Relaxed structures: MgCd2ZnO4

In MgCd2ZnO4, every Cd atom was replaced by Cu or Ge. Each began in the structure of MgCd2ZnO4, and the atoms and the lattice relaxed within its symmetry.

MgGe2ZnO4 (P3m1), held on the lattice of MgCd2ZnO4, relaxed in PBEsol (Quantum ESPRESSO):
{"group": "P3m1", "cell": {"a": 3.391, "c": 11.203}, "sites": [["Ge", "1a", 0, 0, 0.4771], ["Ge", "1b", "1/3", "2/3", 0.7679], ["Mg", "1a", 0, 0, 0.0168], ["O", "1a", 0, 0, 0.1946], ["O", "1a", 0, 0, 0.6886], ["O", "1b", "1/3", "2/3", 0.407], ["O", "1b", "1/3", "2/3", 0.9836], ["Zn", "1b", "1/3", "2/3", 0.2249]]}
